Orthorhombic HgCu5 from first principles

This crystal was modelled from AuCu5 (P-62m) by replacing Au by Hg, then relaxing it anew from a structure of space group Amm2.

Our DFT code relaxed the cell in r2SCAN, with our DFT code's soft PAW datasets, plane waves to 500 eV, Gaussian smearing of 0.1 eV. That geometry also served for RPA@r2SCAN (VASP). A copy was also relaxed with PBEsol (our DFT code).

Computing times, on virtual CPUs of a shared AMD EPYC server
Method | k-points | One run
r2SCAN (our DFT code) | 14×10×14 | 4 min on 1 CPU
r2SCAN (GPAW) | 14×10×14 | not given
PBEsol (our DFT code) | 14×10×14 | 2.8 min on 1 CPU
r2SCAN+D4+SOC (our DFT code) | 14×10×14 | 80 s on 6 CPUs
HSE06 (our DFT code) | 11×8×11 | 3.5 min on 12 CPUs
RPA@r2SCAN (VASP) | n/a | not given
One run is the wall time to compute the 6-atom cell from scratch, at fixed geometry with those k-points, plus any analysis of its bands, orbitals and charges, which differs between methods. The RPA's time for a cell covers about twenty starts of its program, on the primitive cell and several k-meshes, which count as one run.

The RPA's numerical error is about 5 meV per atom in a crystal with a clear gap and 15 in one without, or at times three times that, so it doesn't resolve smaller differences. The density of states is a broadened average over interpolated bands, and can be 20% or more from the value at the Fermi level itself.

Method | Formation energy (eV/atom) | Volume per atom (Å³) | Density of states at E_F (states/eV per atom) | Highest phonon at Γ (cm⁻¹)
r2SCAN | 0.132 | 13.16 | 0.27 | n/a
PBEsol | 0.105 | 12.92 | 0.28 | 227
RPA@r2SCAN | 0.073 | n/a | n/a | n/a

It has no band gap in r2SCAN. It has none in HSE06 either. BEEF-vdW in the program VASP disagrees on the volume per atom, giving 14.26 Å³.

At 0 K, PBEsol finds no imaginary vibration at the zone centre. In r2SCAN another structure, of space group P4/mmm, lies 36 meV/atom lower. In RPA@r2SCAN (VASP), at the r2SCAN geometry, another structure, of space group P-62m, lies 20 meV/atom lower.

The crystal is orthorhombic (Amm2). Its primitive cell in extended XYZ format, in Å:
6
Lattice="0 -2.7177 0 4.2216 0 0 0 1.3588 6.8827" pbc="T T T"
Cu 0 -1.359 6.811
Cu 0 -1.359 2.604
Cu 0 0 4.705
Cu 2.111 -1.359 4.089
Cu 2.111 0 6.15
Hg 2.111 0 1.638